Ba4BiAs3O10 (P1)

This crystal was derived from Ba2Bi2O5 (P21/c) by replacing 75% of the Bi by Sb in an ordered pattern, then replacing Sb by As.

PBEsol: plane-wave DFT (our DFT code), gave the structure
HSE06: hybrid DFT (VASP), at the PBEsol geometry
SevenNet-0+D3(BJ): machine-learned potential, relaxed for itself

Computing times, on virtual CPUs of a shared AMD EPYC server
Method | k-points | One run
PBEsol (our DFT code) | 3×3×4 | 76 s on 1 CPU
r2SCAN (our DFT code) | 3×3×4 | 1.7 min on 1 CPU
LMBJ (VASP) | 3×3×4 | not given
HISS (our DFT code) | 2×2×2 | 95 s on 1 CPU
HSE06 (VASP) | 2×2×2 | not given
SevenNet-0+D3(BJ) | n/a | under 1 s on 1 CPU
One run is the wall time to compute the 18-atom cell from scratch, at fixed geometry with those k-points, plus any analysis of its bands, orbitals and charges, which differs between methods.

Spin-orbit coupling is left out of the properties listed below, though the crystal holds Bi.

Method | Band gap (eV) | Formation energy (eV/atom) | Volume per atom (Å³) | Mean static permittivity
PBEsol | 2.34 | −2.099 | 17.21 | 18.2
HSE06 | 3.45 | n/a | n/a | n/a
SevenNet-0+D3(BJ) | n/a | −2.139 | 17.94 | n/a

In PBEsol the gap is indirect; the valence edge is mainly O p; the conduction edge is mainly Bi p and O p.

At 0 K, PBEsol finds no imaginary vibration at the zone centre.

Triclinic, P1 (No. 1), with a = 6.001 Å, b = 7.111 Å, c = 7.350 Å, α = 91.7°, β = 90.3°, γ = 98.9°
O (0.982, 0.031, 0.023), (0.423, 0.002, 0.471), (0.935, 0.331, 0.796), (0.032, 0.705, 0.265), (0.568, 0.705, 0.236), (0.431, 0.313, 0.715), (0.687, 0.291, 0.092), (0.264, 0.698, 0.920), (0.769, 0.670, 0.560), (0.194, 0.297, 0.407)
Ba (0.262, 0.369, 0.060), (0.797, 0.648, 0.918), (0.294, 0.639, 0.578), (0.747, 0.297, 0.447)
As (0.236, 0.141, 0.590), (0.805, 0.821, 0.375), (0.767, 0.144, 0.911)
Bi (0.304, 0.899, 0.136)